Relaxed structures: CaZn2

Hydrostatic pressure was applied to CaZn2. The atoms and the lattice relaxed at each pressure.

CaZn2 (Imma), relaxed in PBEsol (VASP):
{"group": "Imma", "cell": {"a": 4.508, "b": 7.237, "c": 7.393}, "sites": [["Ca", "4e", 0, 0.25, 0.5524], ["Zn", "8h", 0, 0.0635, 0.1637]]}

CaZn2 (Imma), relaxed in LDA (SIESTA):
{"group": "Imma", "cell": {"a": 4.43, "b": 7.104, "c": 7.202}, "sites": [["Ca", "4e", 0, 0.25, 0.5549], ["Zn", "8h", 0, 0.0649, 0.1634]]}

CaZn2 (Imma), at 1 GPa, relaxed in PBEsol (VASP):
{"group": "Imma", "cell": {"a": 4.484, "b": 7.191, "c": 7.342}, "sites": [["Ca", "4e", 0, 0.25, 0.5534], ["Zn", "8h", 0, 0.0638, 0.1636]]}

CaZn2 (Imma), at 1 GPa, relaxed in LDA (SIESTA):
{"group": "Imma", "cell": {"a": 4.415, "b": 7.07, "c": 7.16}, "sites": [["Ca", "4e", 0, 0.25, 0.5558], ["Zn", "8h", 0, 0.0655, 0.1633]]}

CaZn2 (Imma), at 2 GPa, relaxed in PBEsol (VASP):
{"group": "Imma", "cell": {"a": 4.463, "b": 7.15, "c": 7.295}, "sites": [["Ca", "4e", 0, 0.25, 0.5543], ["Zn", "8h", 0, 0.0642, 0.1634]]}

CaZn2 (Imma), at 2 GPa, relaxed in LDA (SIESTA):
{"group": "Imma", "cell": {"a": 4.4, "b": 7.037, "c": 7.12}, "sites": [["Ca", "4e", 0, 0.25, 0.5566], ["Zn", "8h", 0, 0.0657, 0.1632]]}

CaZn2 (Imma), at 3 GPa, relaxed in PBEsol (VASP):
{"group": "Imma", "cell": {"a": 4.444, "b": 7.111, "c": 7.249}, "sites": [["Ca", "4e", 0, 0.25, 0.5551], ["Zn", "8h", 0, 0.0644, 0.1633]]}

CaZn2 (Imma), at 3 GPa, relaxed in LDA (SIESTA):
{"group": "Imma", "cell": {"a": 4.386, "b": 7.01, "c": 7.085}, "sites": [["Ca", "4e", 0, 0.25, 0.5571], ["Zn", "8h", 0, 0.0657, 0.1631]]}
